Crystal record: Pt12SiGe3 (Cm)

Pt12SiGe3 was derived from Pt3Si (C2/m) by replacing 75% of the Si by Ge in an ordered pattern.

How was it computed?
VASP relaxed the cell in r2SCAN, with PBE PAW potentials (Si, Ge_d, Pt), a 500 eV cutoff, Gaussian smearing of 0.1 eV. A copy was also relaxed with PBEsol (VASP) and the machine-learned potential PET-OMat-S.

Computing times, on virtual CPUs of a shared Intel Xeon server
Method | k-points | One run
r2SCAN (VASP) | 6×6×4 | 3.4 min on 8 CPUs
PBEsol (VASP) | 6×6×4 | 3.7 min on 4 CPUs
MS-PBEl (VASP) | 6×6×4 | 4.9 min on 6 CPUs
PET-OMat-S | n/a | under 1 s on 1 CPU
One run is the wall time to compute the 16-atom cell from scratch, at fixed geometry with those k-points, plus any analysis of its bands, orbitals and charges, which differs between methods.

The density of states is a broadened average over interpolated bands, and can be 20% or more from the value at the Fermi level itself. The k-mesh alone can make changes of about 3% in the density of states, so its trend here is hardly resolved.

Where are the atoms?
The crystal is monoclinic, Cm (No. 8), with a = 7.918 Å, b = 7.882 Å, c = 7.844 Å, β = 92.2°. Its sites are Ge 2a (0.968, 0, 0.250), 2a (0.473, 0, 0.748), 2a (0.529, 0, 0.251); Si 2a (0.037, 0, 0.752); Pt 4b (0.499, 0.193, 0.500), 4b (0.499, 0.311, 0.994), 4b (1/4, 0.267, 0.249), 4b (0.246, 0.229, 0.750), 2a (0.691, 0, 0.973), 2a (0.189, 0, 0.474), 2a (0.817, 0, 0.540), 2a (0.310, 0, 0.026).

What is known of its stability?
At 0 K, PET-OMat-S finds no imaginary vibration in a supercell of 64 atoms.

What does the calculation predict?
Property | r2SCAN | PBEsol | PET-OMat-S
Formation energy (eV/atom) | −0.371 | −0.391 | −0.357
Volume per atom (Å³) | 15.29 | 14.95 | 15.58
Bulk modulus (GPa) | n/a | n/a | 190
Density of states within 0.4 eV of E_F (states/eV per atom) | 0.32 | 0.35 | n/a

It has no band gap in r2SCAN, and the states at the Fermi level are mainly Pt d.